MnNiAs (Pnma)

The starting structure is Materials Project mp-1103634.

VASP relaxed the atoms and the lattice in PBE, with PBE PAW potentials (Mn_pv, Ni_pv, As), a 520 eV cutoff, Gaussian smearing of 0.1 eV and 4×7×4 k-points along the computed cell's own vectors. The spins are collinear and spin–orbit coupling is left out, so no moment has an orbital part. An atom's moment is the part within a sphere round it, so the atoms' moments needn't add up to the cell's. In a test, such moments on V to Ni lay typically 0.2 to 0.4 μB from measured ordered moments. In a test, a search of spin orders like the one below ended with antiparallel spins for three in four known antiferromagnets, and with parallel ones for seven in eight ferromagnets.

Computing times, on virtual CPUs of a shared server
Method | k-points | Work | Runs | Total CPU time
PBE (VASP) | 4×7×4 | 1 cell of 12 atoms, relaxed | 13 | 5.5 h
A total includes any relaxation, mostly from another method's geometry, and further runs for band edges, spin states, other properties or references, whose cells and meshes can differ.

The PBE formation energy is against the pure elements, each relaxed by the same method, and has no fitted corrections. In a test on known compounds, such values lay typically 0.05 eV per atom from measured enthalpies, and over 0.18 in one case of ten. It doesn't show whether the crystal is stable against other compounds.

Net spin moment of the 12-atom cell: PBE gives 0.00 μB
Formation energy: PBE gives −0.243 eV/atom
Volume: PBE gives 13.43 Å³ per atom

In PBE the state given has antiparallel spins that cancel, and no gap or one of under 0.1 eV. Its spins started with sizes of 4 μB on Mn. The crystal was first relaxed from a start with parallel spins, and two other patterns of signs were then tried at that geometry. The lower lay 13 meV per atom of Mn below the first state, so it was relaxed in its turn and is the one given. The first had parallel spins, with a net moment of 13.99 μB for this cell. An order that wasn't tried may lie lower. The relaxation kept the symmetry of the atoms and their starting spins. Any distortions of under 0.02 Å were then averaged out.

The crystal is orthorhombic (Pnma). Its 12-atom cell in fractional coordinates:
a, b, c = 6.047, 3.801, 7.011 Å; α, β, γ = 90°, 90°, 90°
Mn 0.0291 0.25 0.3253
Mn 0.5291 0.25 0.1747
Mn 0.9709 0.75 0.6747
Mn 0.4709 0.75 0.8253
Ni 0.1445 0.25 0.9446
Ni 0.6445 0.25 0.5554
Ni 0.8555 0.75 0.0554
Ni 0.3555 0.75 0.4446
As 0.2577 0.25 0.625
As 0.7577 0.25 0.875
As 0.7423 0.75 0.375
As 0.2423 0.75 0.125

Spin moments in μB, in the same order of atoms:
PBE: 3.30 −3.30 −3.30 3.30 0.00 0.00 0.00 0.00 −0.02 0.02 0.02 −0.02